Relaxed structures: In3PAs2

One point defect at a time was put into In3PAs2: As vacancy (site 1 of 2); As vacancy (site 2 of 2); In vacancy (site 2 of 3). The perfect cell has 24 atoms. Its lattice was held, and the atoms relaxed.

In3PAs2 (P21), relaxed in r2SCAN:
{"group": "P2_1", "cell": {"a": 4.265, "b": 7.001, "c": 11.276, "beta": 100.9}, "sites": [["As", "2a", 0.109, 0.6248, 0.2183], ["As", "2a", 0.2207, 0.1262, 0.4412], ["In", "2a", 0.1079, 0.0035, 0.2159], ["In", "2a", 0.2218, 0.5027, 0.4438], ["In", "2a", 0.4471, 0.9922, 0.8939], ["P", "2a", 0.4451, 0.624, 0.8902]]}

In3PAs2 (P21), relaxed in PBEsol:
{"group": "P2_1", "cell": {"a": 4.248, "b": 6.972, "c": 11.23, "beta": 100.9}, "sites": [["As", "2a", 0.1093, 0.3751, 0.218], ["As", "2a", 0.2204, 0.8738, 0.441], ["In", "2a", 0.1078, 0.9964, 0.2155], ["In", "2a", 0.2218, 0.4971, 0.4435], ["In", "2a", 0.4469, 0.0083, 0.8943], ["P", "2a", 0.4451, 0.3759, 0.8902]]}

In3PAs2 (P21), relaxed in r2SCAN+D3(BJ)-ATM:
{"group": "P2_1", "cell": {"a": 4.248, "b": 6.975, "c": 11.232, "beta": 100.9}, "sites": [["As", "2a", 0.109, 0.6249, 0.2183], ["As", "2a", 0.2206, 0.1262, 0.4411], ["In", "2a", 0.1079, 0.0035, 0.2158], ["In", "2a", 0.2218, 0.5028, 0.4438], ["In", "2a", 0.4471, 0.9921, 0.8939], ["P", "2a", 0.4451, 0.6241, 0.8902]]}

A neutral As vacancy (site 1 of 2) in In3PAs2 (P21), 24-atom cell, relaxed in r2SCAN:
23
Lattice="4.2646 0 7.0008 4.2646 0 -7.0008 2.1323 11.0727 0" pbc="T T T"
As 4.268 4.842 -4.417
As 6.412 8.633 -4.345
In 6.36 6.138 -3.463
In 4.27 9.866 -3.405
In 4.281 2.455 -3.334
As 1.958 6.06 -0.848
As 6.495 6.145 -0.83
P 4.227 9.898 -0.824
P 8.593 10.023 -0.82
As 4.27 2.435 -0.7
In 8.443 4.332 -0.066
In 4.24 5.014 -0.084
In 1.876 1.363 -0.006
In 6.689 1.473 0.023
In 2.096 8.628 -0.022
In 6.443 8.761 -0.021
As 4.259 4.957 2.594
As 6.41 8.636 2.639
P 2.062 1.202 2.655
P 6.496 1.204 2.664
In 4.276 2.384 2.906
In 6.431 6.129 3.52
In 4.29 9.88 3.601

A neutral As vacancy (site 1 of 2) in In3PAs2 (P21), 24-atom cell, relaxed in PBEsol:
23
Lattice="4.2477 0 6.9718 4.2477 0 -6.9718 2.1239 11.0276 0" pbc="T T T"
As 4.255 4.818 -4.402
As 6.384 8.595 -4.326
In 6.335 6.109 -3.44
In 4.251 9.828 -3.393
In 4.264 2.448 -3.296
As 1.941 6.032 -0.844
As 6.491 6.119 -0.815
P 4.201 9.865 -0.821
P 8.555 9.988 -0.818
As 4.254 2.425 -0.663
In 8.42 4.281 -0.07
In 4.228 5.01 -0.091
In 1.844 1.356 0.006
In 6.685 1.457 0.033
In 2.082 8.593 -0.023
In 6.413 8.738 -0.023
P 2.039 1.197 2.646
As 4.242 4.949 2.575
As 6.382 8.602 2.627
P 6.483 1.199 2.655
In 4.258 2.374 2.823
In 6.41 6.102 3.502
In 4.27 9.842 3.584

A neutral As vacancy (site 1 of 2) in In3PAs2 (P21), 24-atom cell, relaxed in r2SCAN+D3(BJ)-ATM:
23
Lattice="4.248 0 6.9747 4.248 0 -6.9747 2.124 11.0294 0" pbc="T T T"
As 4.252 4.819 -4.411
As 6.388 8.598 -4.329
In 6.331 6.112 -3.448
In 4.255 9.828 -3.392
In 4.265 2.446 -3.314
As 1.945 6.032 -0.845
As 6.472 6.123 -0.824
P 4.21 9.862 -0.82
P 8.563 9.993 -0.817
As 4.253 2.423 -0.69
In 8.406 4.298 -0.077
In 4.222 4.996 -0.079
In 1.857 1.364 -0.012
In 6.675 1.478 0.02
In 2.086 8.591 -0.023
In 6.42 8.732 -0.022
P 2.051 1.197 2.642
As 4.241 4.937 2.591
As 6.386 8.602 2.628
P 6.475 1.2 2.652
In 4.259 2.372 2.903
In 6.41 6.103 3.506
In 4.274 9.842 3.587

A neutral As vacancy (site 2 of 2) in In3PAs2 (P21), 24-atom cell, spin-polarized, relaxed in r2SCAN:
23
Lattice="4.2646 0 7.0008 4.2646 0 -7.0008 2.1323 11.0727 0" pbc="T T T"
As 6.427 8.668 -4.338
As 4.224 4.929 -4.17
In 4.332 2.351 -3.57
In 6.643 6.059 -3.585
In 4.205 9.818 -3.44
As 4.288 2.377 -0.88
As 1.984 6.212 -0.884
As 6.482 6.211 -0.864
P 4.247 9.874 -0.852
P 8.505 9.883 -0.856
In 4.233 4.965 -0.591
In 2.111 8.725 0.012
In 6.37 8.711 0.044
In 2.126 1.203 0.081
In 6.446 1.192 0.084
In 8.511 4.866 0.211
P 6.411 1.209 2.659
P 2.296 1.332 2.654
As 6.335 8.452 2.691
In 4.427 2.758 3.436
In 5.934 5.766 3.422
In 4.325 9.956 3.542
As 4.283 2.471 6.12

A neutral As vacancy (site 2 of 2) in In3PAs2 (P21), 24-atom cell, spin-polarized, relaxed in PBEsol:
23
Lattice="4.2477 0 6.9718 4.2477 0 -6.9718 2.1239 11.0276 0" pbc="T T T"
As 6.41 8.603 -4.312
As 4.212 4.913 -4.117
In 4.297 2.332 -3.559
In 6.668 5.983 -3.576
In 4.197 9.779 -3.428
As 4.266 2.363 -0.88
As 1.967 6.194 -0.878
As 6.48 6.192 -0.865
P 4.234 9.836 -0.852
P 8.477 9.85 -0.854
In 4.222 4.952 -0.625
In 2.107 8.697 0.016
In 6.352 8.685 0.04
In 2.11 1.199 0.077
In 6.417 1.193 0.089
In 8.481 4.845 0.238
P 2.271 1.321 2.64
P 6.36 1.214 2.652
As 6.318 8.416 2.679
In 4.37 2.766 3.412
In 5.903 5.753 3.408
In 4.308 9.912 3.525
As 4.26 2.47 6.091

A neutral As vacancy (site 2 of 2) in In3PAs2 (P21), 24-atom cell, spin-polarized, relaxed in r2SCAN+D3(BJ)-ATM:
23
Lattice="4.248 0 6.9747 4.248 0 -6.9747 2.124 11.0294 0" pbc="T T T"
As 6.404 8.633 -4.321
As 4.207 4.915 -4.146
In 4.318 2.342 -3.552
In 6.631 6.03 -3.579
In 4.185 9.773 -3.428
As 4.272 2.368 -0.87
As 1.969 6.188 -0.884
As 6.46 6.187 -0.864
P 8.469 9.846 -0.853
P 4.229 9.835 -0.849
In 4.214 4.949 -0.585
In 2.1 8.69 0.011
In 6.344 8.676 0.044
In 2.115 1.199 0.08
In 6.425 1.188 0.086
In 8.476 4.845 0.218
P 2.295 1.335 2.644
P 6.389 1.202 2.652
As 6.305 8.408 2.681
In 4.417 2.763 3.414
In 5.895 5.732 3.406
In 4.309 9.921 3.528
As 4.266 2.464 6.089

A neutral In vacancy (site 2 of 3) in In3PAs2 (P21), 24-atom cell, relaxed in r2SCAN:
23
Lattice="4.2646 0 7.0008 4.2646 0 -7.0008 2.1323 11.0727 0" pbc="T T T"
As 4.251 4.896 -4.391
As 6.409 8.655 -4.371
In 4.279 2.383 -3.515
In 6.449 6.108 -3.526
In 4.253 9.959 -3.452
As 4.27 2.415 -0.859
As 2.137 6.168 -0.867
As 6.383 6.175 -0.87
P 4.266 9.884 -0.867
P 8.525 9.884 -0.876
In 8.522 4.826 -0.049
In 2.128 8.69 -0.034
In 6.397 8.691 -0.02
In 2.06 1.231 0.077
In 6.481 1.227 0.068
In 4.264 4.893 0.098
P 2.184 1.33 2.646
P 6.409 1.27 2.633
As 6.377 8.646 2.643
As 4.247 4.63 2.731
In 6.316 6.1 3.477
In 4.267 10.009 3.533
As 4.269 2.415 5.861

A neutral In vacancy (site 2 of 3) in In3PAs2 (P21), 24-atom cell, relaxed in PBEsol:
23
Lattice="4.2477 0 6.9718 4.2477 0 -6.9718 2.1239 11.0276 0" pbc="T T T"
As 4.233 4.871 -4.376
As 6.39 8.628 -4.349
In 4.26 2.35 -3.526
In 6.442 6.073 -3.52
In 4.234 9.938 -3.445
As 4.255 2.401 -0.869
As 2.135 6.136 -0.857
As 6.35 6.148 -0.862
P 4.248 9.857 -0.865
P 8.494 9.859 -0.876
In 8.487 4.79 -0.055
In 2.119 8.661 -0.036
In 6.374 8.667 -0.019
In 2.042 1.242 0.086
In 6.472 1.238 0.079
In 4.249 4.856 0.134
P 6.322 1.31 2.639
As 6.349 8.602 2.638
P 2.236 1.377 2.65
As 4.223 4.491 2.771
In 6.265 6.051 3.457
In 4.255 10.001 3.51
As 4.253 2.405 5.758

A neutral In vacancy (site 2 of 3) in In3PAs2 (P21), 24-atom cell, relaxed in r2SCAN+D3(BJ)-ATM:
23
Lattice="4.248 0 6.9747 4.248 0 -6.9747 2.124 11.0294 0" pbc="T T T"
As 4.236 4.879 -4.381
As 6.386 8.627 -4.352
In 4.26 2.371 -3.512
In 6.431 6.084 -3.517
In 4.233 9.929 -3.44
As 4.254 2.405 -0.864
As 2.131 6.141 -0.862
As 6.356 6.149 -0.867
P 4.25 9.847 -0.863
P 8.492 9.849 -0.871
In 8.488 4.797 -0.057
In 2.119 8.656 -0.032
In 6.373 8.657 -0.018
In 2.054 1.23 0.08
In 6.456 1.228 0.073
In 4.248 4.867 0.109
P 2.2 1.343 2.643
P 6.354 1.286 2.632
As 6.352 8.609 2.636
As 4.23 4.575 2.736
In 6.285 6.069 3.462
In 4.254 9.981 3.52
As 4.252 2.396 5.813
